Relaxed structures: In3GaAs3P

In In3GaAs3P, a fraction x of the Ga atoms was replaced by Al. Every composition used one cell of 16 atoms with 2 of these sites, and the atoms and the lattice relaxed.

In6AlGaAs6P2 (I4/mmm), relaxed in PBEsol (VASP):
{"group": "I4/mmm", "cell": {"a": 5.526, "c": 22.093}, "sites": [["Al", "2a", 0, 0, 0], ["As", "4c", 0, 0.5, 0], ["As", "4e", 0, 0, 0.1166], ["As", "4e", 0, 0, 0.3817], ["Ga", "2b", 0, 0, 0.5], ["In", "4e", 0, 0, 0.2499], ["In", "8g", 0, 0.5, 0.1278], ["P", "4d", 0, 0.5, 0.25]]}

In3AlAs3P (P4/mmm), relaxed in r2SCAN (VASP):
{"group": "P4/mmm", "cell": {"a": 3.926, "c": 11.081}, "sites": [["Al", "1a", 0, 0, 0], ["As", "1c", 0.5, 0.5, 0], ["As", "2g", 0, 0, 0.2324], ["In", "1b", 0, 0, 0.5], ["In", "2h", 0.5, 0.5, 0.255], ["P", "1d", 0.5, 0.5, 0.5]]}

In3AlAs3P (P4/mmm), relaxed in PBEsol (VASP):
{"group": "P4/mmm", "cell": {"a": 3.902, "c": 11.049}, "sites": [["Al", "1a", 0, 0, 0], ["As", "1c", 0.5, 0.5, 0], ["As", "2g", 0, 0, 0.2324], ["In", "1b", 0, 0, 0.5], ["In", "2h", 0.5, 0.5, 0.2562], ["P", "1d", 0.5, 0.5, 0.5]]}
